Crystal record: CoPdGe2 (Pmc21)

CoPdGe2 was modelled from CoNiGe2 (Pmc21; itself made from NiGe by substitution) by replacing Ni by Pd.

Method
VASP relaxed the cell in PBE, with PBE PAW potentials (Co, Ge_d, Pd), a 500 eV cutoff, Gaussian smearing of 0.1 eV. A copy was also relaxed with the machine-learned potential SevenNet-0.

Computing times, on virtual CPUs of a shared server
Method | k-points | One run
PBE (VASP) | 11×6×7 | 2.2 min on 6 CPUs
SevenNet-0 | n/a | under 1 s on 1 CPU
One run is the wall time to compute the 8-atom cell from scratch, at fixed geometry with those k-points, plus any analysis of its bands, orbitals and charges, which differs between methods.

The density of states is a broadened average over interpolated bands, and can be 20% or more from the value at the Fermi level itself. The properties listed below are for a state with no moment on Co.

Structure
The crystal is orthorhombic (Pmc21). Its primitive cell in POSCAR format:
CoPdGe2
1.0
3.4631 0 0
0 6.2244 0
0 0 5.5082
Co Pd Ge
2 2 4
Direct
0 0.0485 0.5053
0 0.9515 0.0053
0.5 0.4367 0.5021
0.5 0.5633 0.0021
0.5 0.8558 0.3066
0 0.6944 0.6861
0.5 0.1442 0.8066
0 0.3056 0.1861

Stability
At 0 K, SevenNet-0 finds no imaginary vibration in a supercell of 16 atoms.

Properties
Property | PBE | SevenNet-0
Formation energy (eV/atom) | −0.339 | −0.383
Volume per atom (Å³) | 14.84 | 14.75
Bulk modulus (GPa) | n/a | 130
Density of states at E_F (states/eV per atom) | 0.36 | n/a

It has no band gap in PBE, and the states at the Fermi level are mainly Co d.